Relaxed structures: V4GaSiN2

In V4GaSiN2, one V atom in 16 (site 1 of 2) was replaced by Mn or In. All runs used one cell of 32 atoms, in which the atoms and the lattice relaxed.

V4GaSiN2 (P-6m2), relaxed in r2SCAN (VASP):
{"group": "P-6m2", "cell": {"a": 2.901, "c": 12.393}, "sites": [["Ga", "1a", 0, 0, 0], ["N", "2i", "2/3", "1/3", 0.2563], ["Si", "1d", "1/3", "2/3", 0.5], ["V", "2g", 0, 0, 0.3465], ["V", "2h", "1/3", "2/3", 0.1695]]}

V4GaSiN2 (P-6m2), relaxed in PBEsol (VASP):
{"group": "P-6m2", "cell": {"a": 2.888, "c": 12.329}, "sites": [["Ga", "1a", 0, 0, 0], ["N", "2i", "2/3", "1/3", 0.2558], ["Si", "1d", "1/3", "2/3", 0.5], ["V", "2g", 0, 0, 0.3445], ["V", "2h", "1/3", "2/3", 0.17]]}

Mn substituting for V (site 1 of 2) in V4GaSiN2 (P-6m2), 1 in 16, spin-polarized, relaxed in r2SCAN (VASP) (doubtful):
{"group": "P3m1", "cell": {"a": 5.794, "c": 12.503}, "sites": [["Ga", "1a", 0, 0, 0.9999], ["Ga", "3d", 0.0016, 0.5008, 0.9992], ["Mn", "1a", 0, 0, 0.3548], ["N", "1b", "1/3", "2/3", 0.2571], ["N", "1b", "1/3", "2/3", 0.7434], ["N", "3d", 0.3313, 0.1656, 0.257], ["N", "3d", 0.3328, 0.1664, 0.7432], ["Si", "1c", "2/3", "1/3", 0.4992], ["Si", "3d", 0.1699, 0.3399, 0.5013], ["V", "1a", 0, 0, 0.6513], ["V", "1c", "2/3", "1/3", 0.1645], ["V", "1c", "2/3", "1/3", 0.8314], ["V", "3d", 0.1664, 0.3327, 0.1699], ["V", "3d", 0.1667, 0.3334, 0.8299], ["V", "3d", 0.5001, 0.0001, 0.6543], ["V", "3d", 0.5029, 0.0058, 0.3447]]}

Mn substituting for V (site 1 of 2) in V4GaSiN2 (P-6m2), 1 in 16, spin-polarized, relaxed in PBEsol (VASP):
{"group": "P3m1", "cell": {"a": 5.765, "c": 12.325}, "sites": [["Ga", "1a", 0, 0, 0.0004], ["Ga", "3d", 0.0013, 0.5006, 0.0004], ["Mn", "1a", 0, 0, 0.3473], ["N", "1b", "1/3", "2/3", 0.2575], ["N", "1b", "1/3", "2/3", 0.743], ["N", "3d", 0.3312, 0.1656, 0.2567], ["N", "3d", 0.3348, 0.1674, 0.7441], ["Si", "1c", "2/3", "1/3", 0.499], ["Si", "3d", 0.1613, 0.3225, 0.4986], ["V", "1a", 0, 0, 0.6575], ["V", "1c", "2/3", "1/3", 0.1682], ["V", "1c", "2/3", "1/3", 0.8308], ["V", "3d", 0.0002, 0.5001, 0.6539], ["V", "3d", 0.1661, 0.3321, 0.1712], ["V", "3d", 0.1674, 0.3348, 0.8299], ["V", "3d", 0.502, 0.004, 0.3439]]}

In substituting for V (site 1 of 2) in V4GaSiN2 (P-6m2), 1 in 16, relaxed in r2SCAN (VASP):
{"group": "P3m1", "cell": {"a": 5.853, "c": 12.561}, "sites": [["Ga", "1a", 0, 0, 0.9977], ["Ga", "3d", 0.502, 0.0041, 0.9972], ["In", "1a", 0, 0, 0.382], ["N", "1b", "1/3", "2/3", 0.2523], ["N", "1b", "1/3", "2/3", 0.7475], ["N", "3d", 0.3251, 0.1626, 0.7462], ["N", "3d", 0.3288, 0.1644, 0.2466], ["Si", "1c", "2/3", "1/3", 0.4942], ["Si", "3d", 0.1928, 0.3856, 0.5114], ["V", "1a", 0, 0, 0.6471], ["V", "1c", "2/3", "1/3", 0.1666], ["V", "1c", "2/3", "1/3", 0.8292], ["V", "3d", 0.166, 0.3319, 0.8313], ["V", "3d", 0.166, 0.3319, 0.163], ["V", "3d", 0.5016, 0.0033, 0.664], ["V", "3d", 0.5042, 0.0085, 0.3347]]}

In substituting for V (site 1 of 2) in V4GaSiN2 (P-6m2), 1 in 16, relaxed in PBEsol (VASP):
{"group": "P3m1", "cell": {"a": 5.821, "c": 12.511}, "sites": [["Ga", "1a", 0, 0, 0.9976], ["Ga", "3d", 0.5014, 0.0028, 0.9972], ["In", "1a", 0, 0, 0.3797], ["N", "1b", "1/3", "2/3", 0.2515], ["N", "1b", "1/3", "2/3", 0.7478], ["N", "3d", 0.3264, 0.1632, 0.7465], ["N", "3d", 0.3299, 0.1649, 0.2464], ["Si", "1c", "2/3", "1/3", 0.4949], ["Si", "3d", 0.1908, 0.3816, 0.5118], ["V", "1a", 0, 0, 0.6498], ["V", "1c", "2/3", "1/3", 0.1663], ["V", "1c", "2/3", "1/3", 0.8293], ["V", "3d", 0.166, 0.332, 0.8308], ["V", "3d", 0.1661, 0.3321, 0.1633], ["V", "3d", 0.5013, 0.0027, 0.6648], ["V", "3d", 0.5034, 0.0068, 0.3336]]}
